Relaxed structures: SiGe

One point defect at a time was put into strained SiGe: Si vacancy (next to 3 Ge and 1 Si); Ge-on-Si antisite (next to 4 Si). The perfect cell has 32 atoms. Its lattice was held, and the atoms relaxed.

A neutral Si vacancy (next to 3 Ge and 1 Si) in SiGe (P-3m1), under -1.2% of biaxial strain in the (0001) plane, 32-atom cell, spin-polarized, relaxed in PBEsol (GPAW):
{"group": "P3m1", "cell": {"a": 7.737, "c": 12.97}, "sites": [["Ge", "1a", 0, 0, 0.7753], ["Ge", "1a", 0, 0, 0.9647], ["Ge", "1c", "2/3", "1/3", 0.0347], ["Ge", "1c", "2/3", "1/3", 0.2257], ["Ge", "3d", 0.0023, 0.5011, 0.7757], ["Ge", "3d", 0.004, 0.502, 0.968], ["Ge", "3d", 0.1476, 0.2952, 0.2368], ["Ge", "3d", 0.1647, 0.3293, 0.0433], ["Si", "1a", 0, 0, 0.4505], ["Si", "1c", "2/3", "1/3", 0.5302], ["Si", "1c", "2/3", "1/3", 0.7132], ["Si", "3d", 0.0045, 0.5022, 0.2846], ["Si", "3d", 0.1643, 0.3286, 0.5226], ["Si", "3d", 0.1655, 0.3311, 0.7078], ["Si", "3d", 0.5009, 0.0019, 0.4673]]}

A neutral Ge-on-Si antisite (next to 4 Si) in SiGe (P-3m1), under -1.2% of biaxial strain in the (0001) plane, 32-atom cell, relaxed in PBEsol (GPAW):
{"group": "P3m1", "cell": {"a": 7.737, "c": 12.97}, "sites": [["Ge", "1a", 0, 0, 0.4695], ["Ge", "1a", 0, 0, 0.7763], ["Ge", "1a", 0, 0, 0.966], ["Ge", "1c", "2/3", "1/3", 0.0345], ["Ge", "1c", "2/3", "1/3", 0.224], ["Ge", "3d", 0.1669, 0.3338, 0.0336], ["Ge", "3d", 0.1671, 0.3342, 0.2229], ["Ge", "3d", 0.5002, 0.0005, 0.7767], ["Ge", "3d", 0.5003, 0.0005, 0.966], ["Si", "1a", 0, 0, 0.2842], ["Si", "1c", "2/3", "1/3", 0.53], ["Si", "1c", "2/3", "1/3", 0.7123], ["Si", "3d", 0.0002, 0.5001, 0.2876], ["Si", "3d", 0.0003, 0.5002, 0.47], ["Si", "3d", 0.167, 0.3339, 0.7131], ["Si", "3d", 0.1688, 0.3376, 0.5311]]}
